Relaxed structures: MnTe

Biaxial strain was applied to MnTe in the (10-10) plane. Positive strain is tensile. The atoms and the rest of the lattice relaxed, so that the only stress is the imposed one.

MnTe (P63mc), -2% biaxial strain in the (10-10) plane, spin-polarized, not the ground state, relaxed in PBEsol (VASP):
{"group": "Cmc2_1", "cell": {"a": 4.339, "b": 7.855, "c": 7.071}, "sites": [["Mn", "4a", 0, 0.3339, 0.9982], ["Te", "4a", 0, 0.3393, 0.6168]]}

MnTe (P63mc), -1% biaxial strain in the (10-10) plane, spin-polarized, not the ground state, relaxed in PBEsol (VASP):
{"group": "Cmc2_1", "cell": {"a": 4.383, "b": 7.761, "c": 7.143}, "sites": [["Mn", "4a", 0, 0.334, 0.9968], ["Te", "4a", 0, 0.336, 0.6182]]}

MnTe (P63mc), +1% biaxial strain in the (10-10) plane, spin-polarized, not the ground state, relaxed in PBEsol (VASP):
{"group": "Cmc2_1", "cell": {"a": 4.472, "b": 7.575, "c": 7.288}, "sites": [["Mn", "4a", 0, 0.333, 0.9943], ["Te", "4a", 0, 0.3303, 0.6207]]}

MnTe (P63mc), +2% biaxial strain in the (10-10) plane, spin-polarized, not the ground state, relaxed in PBEsol (VASP):
{"group": "Cmc2_1", "cell": {"a": 4.516, "b": 7.486, "c": 7.36}, "sites": [["Mn", "4a", 0, 0.3325, 0.5068], ["Te", "4a", 0, 0.3273, 0.8782]]}

MnTe (P63mc), +2% biaxial strain in the (10-10) plane, other dimensions held, spin-polarized, not the ground state, relaxed in PBEsol (VASP):
{"group": "Cmc2_1", "cell": {"a": 4.516, "b": 7.668, "c": 7.36}, "sites": [["Mn", "4a", 0, 0.3329, 0.5054], ["Te", "4a", 0, 0.3309, 0.8796]]}
